Relaxed structures: CdSe

The crystal structure of CdSe was changed from NiAs type to C2/m, rocksalt, wurtzite or zinc blende. The composition was held, and the atoms and the lattice relaxed within each structure's symmetry.

CdSe (P63/mmc), started as NiAs type, relaxed in r2SCAN+D3(BJ) (VASP):
{"group": "P6_3/mmc", "cell": {"a": 3.996, "c": 6.632}, "sites": [["Cd", "2a", 0, 0, 0], ["Se", "2c", "1/3", "2/3", 0.25]]}

CdSe (P63/mmc), started as NiAs type, relaxed in rev-vdW-DF2 (VASP):
{"group": "P6_3/mmc", "cell": {"a": 4.03, "c": 6.672}, "sites": [["Cd", "2a", 0, 0, 0], ["Se", "2c", "1/3", "2/3", 0.25]]}

CdSe (P63/mmc), started as NiAs type, relaxed in SCAN+rVV10 (VASP):
{"group": "P6_3/mmc", "cell": {"a": 4.009, "c": 6.606}, "sites": [["Cd", "2a", 0, 0, 0], ["Se", "2c", "1/3", "2/3", 0.25]]}

CdSe (P63/mmc), started as NiAs type, relaxed in HSE06+D3(BJ) (VASP):
{"group": "P6_3/mmc", "cell": {"a": 3.951, "c": 6.567}, "sites": [["Cd", "2a", 0, 0, 0], ["Se", "2c", "1/3", "2/3", 0.25]]}

CdSe (P63/mmc), started as NiAs type, relaxed in LDA (SIESTA):
{"group": "P6_3/mmc", "cell": {"a": 3.969, "c": 6.539}, "sites": [["Cd", "2a", 0, 0, 0], ["Se", "2c", "1/3", "2/3", 0.25]]}

CdSe (P63/mmc), started as C2/m, unstable to distortion according to a learned potential, relaxed in r2SCAN+D3(BJ) (VASP):
{"group": "P6_3/mmc", "cell": {"a": 4.585, "c": 5.954}, "sites": [["Cd", "2c", "1/3", "2/3", 0.25], ["Se", "2d", "1/3", "2/3", 0.75]]}

CdSe (P63/mmc), started as C2/m, unstable to distortion according to a learned potential, relaxed in SCAN+rVV10 (VASP):
{"group": "P6_3/mmc", "cell": {"a": 4.576, "c": 5.977}, "sites": [["Cd", "2c", "1/3", "2/3", 0.25], ["Se", "2d", "1/3", "2/3", 0.75]]}

CdSe (P63/mmc), started as C2/m, unstable to distortion according to a learned potential, relaxed in HSE06+D3(BJ) (VASP):
{"group": "P6_3/mmc", "cell": {"a": 4.539, "c": 5.92}, "sites": [["Cd", "2c", "1/3", "2/3", 0.25], ["Se", "2d", "1/3", "2/3", 0.75]]}

CdSe (P63/mmc), started as C2/m, unstable to distortion according to a learned potential, relaxed in LDA (SIESTA):
{"group": "P6_3/mmc", "cell": {"a": 4.573, "c": 5.802}, "sites": [["Cd", "2c", "1/3", "2/3", 0.25], ["Se", "2d", "1/3", "2/3", 0.75]]}

CdSe (Fm-3m), relaxed in r2SCAN+D3(BJ) (VASP):
{"group": "Fm-3m", "cell": {"a": 5.656}, "sites": [["Cd", "4a", 0, 0, 0], ["Se", "4b", 0, 0, 0.5]]}

CdSe (Fm-3m), relaxed in SCAN+rVV10 (VASP):
{"group": "Fm-3m", "cell": {"a": 5.666}, "sites": [["Cd", "4a", 0, 0, 0], ["Se", "4b", 0, 0, 0.5]]}

CdSe (Fm-3m), relaxed in HSE06+D3(BJ) (VASP):
{"group": "Fm-3m", "cell": {"a": 5.597}, "sites": [["Cd", "4a", 0, 0, 0], ["Se", "4b", 0, 0, 0.5]]}

CdSe (Fm-3m), relaxed in LDA (SIESTA):
{"group": "Fm-3m", "cell": {"a": 5.599}, "sites": [["Cd", "4a", 0, 0, 0], ["Se", "4b", 0, 0, 0.5]]}

CdSe (P63mc), relaxed in r2SCAN+D3(BJ) (VASP):
{"group": "P6_3mc", "cell": {"a": 4.319, "c": 7.05}, "sites": [["Cd", "2b", "1/3", "2/3", 0.0002], ["Se", "2b", "1/3", "2/3", 0.3758]]}

CdSe (P63mc), relaxed in rev-vdW-DF2 (VASP):
{"group": "P6_3mc", "cell": {"a": 4.349, "c": 7.117}, "sites": [["Cd", "2b", "1/3", "2/3", 0.0005], ["Se", "2b", "1/3", "2/3", 0.3755]]}

CdSe (P63mc), relaxed in SCAN+rVV10 (VASP):
{"group": "P6_3mc", "cell": {"a": 4.314, "c": 7.049}, "sites": [["Cd", "2b", "1/3", "2/3", 0.0008], ["Se", "2b", "1/3", "2/3", 0.3752]]}

CdSe (P63mc), relaxed in HSE06+D3(BJ) (VASP):
{"group": "P6_3mc", "cell": {"a": 4.28, "c": 6.999}, "sites": [["Cd", "2b", "1/3", "2/3", 0.0005], ["Se", "2b", "1/3", "2/3", 0.3755]]}

CdSe (P63mc), relaxed in LDA (SIESTA):
{"group": "P6_3mc", "cell": {"a": 4.282, "c": 6.991}, "sites": [["Cd", "2b", "1/3", "2/3", 0.0003], ["Se", "2b", "1/3", "2/3", 0.3757]]}

CdSe (F-43m), relaxed in r2SCAN+D3(BJ) (VASP):
{"group": "F-43m", "cell": {"a": 6.106}, "sites": [["Cd", "4a", 0, 0, 0], ["Se", "4d", 0.25, 0.25, 0.75]]}

CdSe (F-43m), relaxed in rev-vdW-DF2 (VASP):
{"group": "F-43m", "cell": {"a": 6.153}, "sites": [["Cd", "4a", 0, 0, 0], ["Se", "4d", 0.25, 0.25, 0.75]]}

CdSe (F-43m), relaxed in SCAN+rVV10 (VASP):
{"group": "F-43m", "cell": {"a": 6.102}, "sites": [["Cd", "4a", 0, 0, 0], ["Se", "4d", 0.25, 0.25, 0.75]]}

CdSe (F-43m), relaxed in HSE06+D3(BJ) (VASP):
{"group": "F-43m", "cell": {"a": 6.054}, "sites": [["Cd", "4a", 0, 0, 0], ["Se", "4d", 0.25, 0.25, 0.75]]}

CdSe (F-43m), relaxed in LDA (SIESTA):
{"group": "F-43m", "cell": {"a": 6.055}, "sites": [["Cd", "4a", 0, 0, 0], ["Se", "4d", 0.25, 0.25, 0.75]]}
